Relaxed structures: In4Se3S

Biaxial strain was applied to In4Se3S in the (100) plane. Positive strain is tensile. Indices refer to the conventional cell of the ordered crystal (Cm). On the hexagonal axes of the simpler crystal in which S and Se aren't told apart, (100) is of the type {0001}. The atoms and the rest of the lattice relaxed, so that the only stress is the imposed one.

In4Se3S (Cm), -3% biaxial strain in the (100) plane, relaxed in PBE+D3(BJ) (VASP):
{"group": "Cm", "cell": {"a": 17.027, "b": 3.879, "c": 6.715, "beta": 97.52}, "sites": [["In", "2a", 0.3343, 0, 0.4461], ["In", "2a", 0.3349, 0.5, 0.9443], ["In", "2a", 0.4997, 0, 0.5025], ["In", "2a", 0.4997, 0.5, 0.9967], ["S", "2a", 0.0708, 0, 0.6896], ["Se", "2a", 0.0807, 0.5, 0.1935], ["Se", "2a", 0.2527, 0.5, 0.5853], ["Se", "2a", 0.254, 0, 0.0843]]}

In4Se3S (Cm), -1.5% biaxial strain in the (100) plane, relaxed in PBE+D3(BJ) (VASP):
{"group": "Cm", "cell": {"a": 16.857, "b": 3.939, "c": 6.819, "beta": 97.72}, "sites": [["In", "2a", 0.0007, 0.5, 0.5034], ["In", "2a", 0.0007, 0, 0.9965], ["In", "2a", 0.3333, 0, 0.4459], ["In", "2a", 0.334, 0.5, 0.9438], ["S", "2a", 0.0706, 0, 0.6895], ["Se", "2a", 0.0804, 0.5, 0.1935], ["Se", "2a", 0.2529, 0.5, 0.5853], ["Se", "2a", 0.2543, 0, 0.0845]]}

In4Se3S (Cm), +1.5% biaxial strain in the (100) plane, relaxed in PBE+D3(BJ) (VASP):
{"group": "Cm", "cell": {"a": 16.474, "b": 4.059, "c": 7.027, "beta": 98.13}, "sites": [["In", "2a", 0.1682, 0, 0.057], ["In", "2a", 0.1688, 0.5, 0.5544], ["In", "2a", 0.4969, 0, 0.4948], ["In", "2a", 0.497, 0.5, 0.0041], ["S", "2a", 0.4293, 0.5, 0.3106], ["Se", "2a", 0.2454, 0.5, 0.915], ["Se", "2a", 0.2472, 0, 0.4148], ["Se", "2a", 0.4202, 0, 0.807]]}

In4Se3S (Cm), +3% biaxial strain in the (100) plane, relaxed in PBE+D3(BJ) (VASP):
{"group": "Cm", "cell": {"a": 16.259, "b": 4.119, "c": 7.131, "beta": 98.37}, "sites": [["In", "2a", 0.1695, 0, 0.0578], ["In", "2a", 0.17, 0.5, 0.5547], ["In", "2a", 0.4954, 0, 0.4937], ["In", "2a", 0.4956, 0.5, 0.004], ["S", "2a", 0.4292, 0.5, 0.3104], ["Se", "2a", 0.2454, 0.5, 0.9151], ["Se", "2a", 0.2476, 0, 0.4152], ["Se", "2a", 0.4203, 0, 0.8069]]}

In4Se3S (Cm), +3% biaxial strain in the (100) plane, other dimensions held, relaxed in PBE+D3(BJ) (VASP):
{"group": "Cm", "cell": {"a": 16.681, "b": 4.119, "c": 7.131, "beta": 98.17}, "sites": [["In", "2a", 0.1676, 0, 0.0567], ["In", "2a", 0.1682, 0.5, 0.5544], ["In", "2a", 0.4974, 0.5, 0.004], ["In", "2a", 0.4975, 0, 0.495], ["S", "2a", 0.4326, 0.5, 0.3115], ["Se", "2a", 0.2425, 0.5, 0.9141], ["Se", "2a", 0.2441, 0, 0.4141], ["Se", "2a", 0.423, 0, 0.8078]]}
